Relaxed structures: SrLa2Al2Ge4

The La and Sr atoms of SrLa2Al2Ge4 were arranged in different patterns on the sites that they share. All patterns used one cell of 18 atoms with 6 of these sites, and the atoms and the lattice relaxed.

SrLa2Al2Ge4 (P1), Cm order, relaxed in r2SCAN (VASP):
18
Lattice="-5.9573 2.1308 0.1084 0.0092 8.5492 -0.0176 -2.9113 -2.1234 -8.2476" pbc="T T T"
La -8.806 0.01 -8.109
La -8.801 4.285 -8.117
Ge -6.411 2.143 -7.683
Ge -6.407 6.417 -7.692
La -5.2 0.007 -5.63
La -5.195 4.281 -5.639
Al -7.675 2.134 -5.409
Al -7.671 6.408 -5.418
Ge -2.897 6.415 -4.957
Ge -2.902 2.14 -4.948
Ge -6.007 2.138 -3.218
Ge -6.002 6.412 -3.227
Al -1.249 2.145 -2.8
Al -1.244 6.42 -2.809
Sr -3.679 4.277 -2.507
Sr -3.674 8.551 -2.516
Ge -2.396 2.141 -0.428
Ge -2.392 6.416 -0.437

SrLa2Al2Ge4 (P1), Cm order, relaxed in PBEsol (VASP):
18
Lattice="-5.8412 2.1242 0.1193 0.0063 8.5145 -0.0105 -2.8395 -2.1206 -8.1766" pbc="T T T"
La -8.627 0.005 -8.025
La -8.623 4.262 -8.031
Ge -6.275 2.133 -7.612
Ge -6.272 6.39 -7.617
La -5.118 0.003 -5.573
La -5.115 4.26 -5.578
Al -7.539 2.125 -5.358
Al -7.536 6.383 -5.364
Ge -2.893 2.13 -4.881
Ge -2.889 6.388 -4.886
Ge -5.829 2.129 -3.205
Ge -5.826 6.386 -3.21
Al -1.197 2.134 -2.765
Al -1.194 6.391 -2.77
Sr -3.58 4.259 -2.471
Sr -3.577 8.516 -2.476
Ge -2.334 2.13 -0.418
Ge -2.331 6.387 -0.423

SrLa2Al2Ge4 (P-1), C2/m order, relaxed in r2SCAN (VASP):
{"group": "P-1", "cell": {"a": 4.183, "b": 6.416, "c": 9.074, "alpha": 69.86, "beta": 89.99, "gamma": 70.98}, "sites": [["Al", "2i", 0.3053, 0.8894, 0.6552], ["Ge", "2i", 0.1005, 0.2988, 0.3973], ["Ge", "2i", 0.2839, 0.9323, 0.942], ["La", "2i", 0.3876, 0.725, 0.309], ["Sr", "1c", 0, 0.5, 0]]}

SrLa2Al2Ge4 (P-1), C2/m order, relaxed in PBEsol (VASP):
{"group": "P-1", "cell": {"a": 4.176, "b": 6.301, "c": 8.964, "alpha": 109.82, "beta": 90.02, "gamma": 109.34}, "sites": [["Al", "2i", 0.1925, 0.8855, 0.8437], ["Ge", "2i", 0.2167, 0.9335, 0.5592], ["Ge", "2i", 0.403, 0.3055, 0.0993], ["La", "2i", 0.1133, 0.7269, 0.1912], ["Sr", "1h", 0.5, 0.5, 0.5]]}

SrLa2Al2Ge4 (P1), P1 order, relaxed in PBEsol (VASP):
18
Lattice="-5.881 2.1087 0.1126 0.0033 8.4445 -0.01 -2.8687 -2.1026 -8.2421" pbc="T T T"
Ge -6.398 2.099 -7.708
Ge -6.385 6.352 -7.723
La -5.178 -0.004 -5.665
La -5.163 4.238 -5.658
Al -7.574 2.105 -5.39
Al -7.592 6.346 -5.383
Ge -2.942 2.104 -4.964
Ge -2.961 6.351 -4.962
Ge -5.872 2.098 -3.254
Ge -5.881 6.353 -3.256
Al -1.251 2.109 -2.867
Al -1.245 6.345 -2.822
Sr -3.654 4.226 -2.515
La -3.623 8.445 -2.539
Ge -2.388 2.077 -0.478
Ge -2.387 6.363 -0.452
Sr -0.01 4.224 -0.028
La -5.885 2.103 0.089

SrLa2Al2Ge4 (P-1), P-1 order, relaxed in PBEsol (VASP):
{"group": "P-1", "cell": {"a": 6.204, "b": 8.551, "c": 8.886, "alpha": 103.81, "beta": 101.2, "gamma": 110.11}, "sites": [["Al", "2i", 0.0376, 0.1738, 0.1622], ["Al", "2i", 0.0412, 0.6783, 0.1684], ["Ge", "2i", 0.1942, 0.6452, 0.8992], ["Ge", "2i", 0.2021, 0.1537, 0.8997], ["Ge", "2i", 0.3784, 0.3309, 0.441], ["Ge", "2i", 0.3787, 0.8293, 0.444], ["La", "1b", 0, 0, 0.5], ["La", "1g", 0, 0.5, 0.5], ["La", "2i", 0.4586, 0.5375, 0.1906], ["Sr", "2i", 0.4617, 0.0375, 0.1882]]}
